Relaxed structures: InGa3Al2N6

Biaxial strain was applied to InGa3Al2N6 in the (001) plane. Positive strain is tensile. Indices refer to the conventional cell of the ordered crystal (Cm). The atoms and the rest of the lattice relaxed, so that the only stress is the imposed one.

InGa3Al2N6 (Cm), -3% biaxial strain in the (001) plane, relaxed in LDA (VASP):
{"group": "Cm", "cell": {"a": 11.409, "b": 3.088, "c": 7.751, "beta": 104.81}, "sites": [["Al", "2a", 0.22, 0.5, 0.9468], ["Al", "2a", 0.2766, 0.5, 0.5501], ["Ga", "2a", 0.0614, 0, 0.6039], ["Ga", "2a", 0.1133, 0, 0.2251], ["Ga", "2a", 0.3854, 0, 0.2809], ["In", "2a", 0.4419, 0, 0.8851], ["N", "2a", 0.1054, 0.5, 0.0791], ["N", "2a", 0.1623, 0.5, 0.6906], ["N", "2a", 0.2606, 0, 0.4095], ["N", "2a", 0.3086, 0, 0.0261], ["N", "2a", 0.4274, 0.5, 0.7042], ["N", "2a", 0.487, 0.5, 0.3484]]}

InGa3Al2N6 (Cm), -1.5% biaxial strain in the (001) plane, relaxed in LDA (VASP):
{"group": "Cm", "cell": {"a": 11.586, "b": 3.136, "c": 7.667, "beta": 105.01}, "sites": [["Al", "2a", 0.2204, 0.5, 0.9471], ["Al", "2a", 0.2767, 0.5, 0.5506], ["Ga", "2a", 0.0611, 0, 0.6049], ["Ga", "2a", 0.1139, 0, 0.2255], ["Ga", "2a", 0.3861, 0, 0.2817], ["In", "2a", 0.4422, 0, 0.8863], ["N", "2a", 0.1062, 0.5, 0.0797], ["N", "2a", 0.1608, 0.5, 0.6882], ["N", "2a", 0.2615, 0, 0.4105], ["N", "2a", 0.3075, 0, 0.0242], ["N", "2a", 0.4274, 0.5, 0.7051], ["N", "2a", 0.4863, 0.5, 0.3461]]}

InGa3Al2N6 (Cm), +1.5% biaxial strain in the (001) plane, relaxed in LDA (VASP):
{"group": "Cm", "cell": {"a": 11.939, "b": 3.232, "c": 7.5, "beta": 105.47}, "sites": [["Al", "2a", 0.2208, 0.5, 0.9477], ["Al", "2a", 0.277, 0.5, 0.5515], ["Ga", "2a", 0.0607, 0, 0.6066], ["Ga", "2a", 0.1149, 0, 0.2264], ["Ga", "2a", 0.3869, 0, 0.2832], ["In", "2a", 0.4427, 0, 0.8886], ["N", "2a", 0.1076, 0.5, 0.081], ["N", "2a", 0.1581, 0.5, 0.6834], ["N", "2a", 0.2631, 0, 0.413], ["N", "2a", 0.3055, 0, 0.0201], ["N", "2a", 0.4278, 0.5, 0.7072], ["N", "2a", 0.4849, 0.5, 0.3413]]}

InGa3Al2N6 (Cm), +3% biaxial strain in the (001) plane, relaxed in LDA (VASP):
{"group": "Cm", "cell": {"a": 12.115, "b": 3.279, "c": 7.416, "beta": 105.74}, "sites": [["Al", "2a", 0.2209, 0.5, 0.948], ["Al", "2a", 0.2772, 0.5, 0.552], ["Ga", "2a", 0.0605, 0, 0.6073], ["Ga", "2a", 0.1153, 0, 0.2268], ["Ga", "2a", 0.3872, 0, 0.2839], ["In", "2a", 0.4429, 0, 0.8895], ["N", "2a", 0.1083, 0.5, 0.0819], ["N", "2a", 0.1569, 0.5, 0.681], ["N", "2a", 0.2639, 0, 0.4145], ["N", "2a", 0.3045, 0, 0.018], ["N", "2a", 0.4281, 0.5, 0.7082], ["N", "2a", 0.4842, 0.5, 0.3388]]}

InGa3Al2N6 (Cm), +3% biaxial strain in the (001) plane, other dimensions held, relaxed in LDA (VASP):
{"group": "Cm", "cell": {"a": 12.115, "b": 3.279, "c": 7.6, "beta": 105.66}, "sites": [["Al", "2a", 0.2207, 0.5, 0.9479], ["Al", "2a", 0.2771, 0.5, 0.5517], ["Ga", "2a", 0.0601, 0, 0.6066], ["Ga", "2a", 0.115, 0, 0.2265], ["Ga", "2a", 0.3869, 0, 0.2826], ["In", "2a", 0.4428, 0, 0.8882], ["N", "2a", 0.1077, 0.5, 0.081], ["N", "2a", 0.1579, 0.5, 0.6833], ["N", "2a", 0.2634, 0, 0.413], ["N", "2a", 0.3057, 0, 0.0197], ["N", "2a", 0.4277, 0.5, 0.708], ["N", "2a", 0.485, 0.5, 0.3415]]}
